Relaxed structures: ZrTiS2Se2

Biaxial strain was applied to ZrTiS2Se2 in the (0001) plane. Positive strain is tensile. The atoms and the rest of the lattice relaxed, so that the only stress is the imposed one.

ZrTiS2Se2 (P3m1), -1% biaxial strain in the (0001) plane, relaxed in PBE+D3(BJ) (GPAW):
{"group": "P3m1", "cell": {"a": 3.527, "c": 11.599}, "sites": [["S", "1b", "1/3", "2/3", 0.6395], ["S", "1c", "2/3", "1/3", 0.8743], ["Se", "1b", "1/3", "2/3", 0.1238], ["Se", "1c", "2/3", "1/3", 0.3639], ["Ti", "1a", 0, 0, 0.987], ["Zr", "1a", 0, 0, 0.5115]]}

ZrTiS2Se2 (P3m1), -2% biaxial strain in the (0001) plane, relaxed in PBE+D3(BJ) (GPAW):
{"group": "P3m1", "cell": {"a": 3.491, "c": 11.67}, "sites": [["S", "1b", "1/3", "2/3", 0.6408], ["S", "1c", "2/3", "1/3", 0.8731], ["Se", "1b", "1/3", "2/3", 0.1237], ["Se", "1c", "2/3", "1/3", 0.3637], ["Ti", "1a", 0, 0, 0.9866], ["Zr", "1a", 0, 0, 0.5121]]}

ZrTiS2Se2 (P3m1), -3% biaxial strain in the (0001) plane, other dimensions held, relaxed in PBE+D3(BJ) (GPAW):
{"group": "P3m1", "cell": {"a": 3.456, "c": 11.51}, "sites": [["S", "1b", "1/3", "2/3", 0.6438], ["S", "1c", "2/3", "1/3", 0.8705], ["Se", "1b", "1/3", "2/3", 0.1263], ["Se", "1c", "2/3", "1/3", 0.3606], ["Ti", "1a", 0, 0, 0.9868], ["Zr", "1a", 0, 0, 0.5121]]}
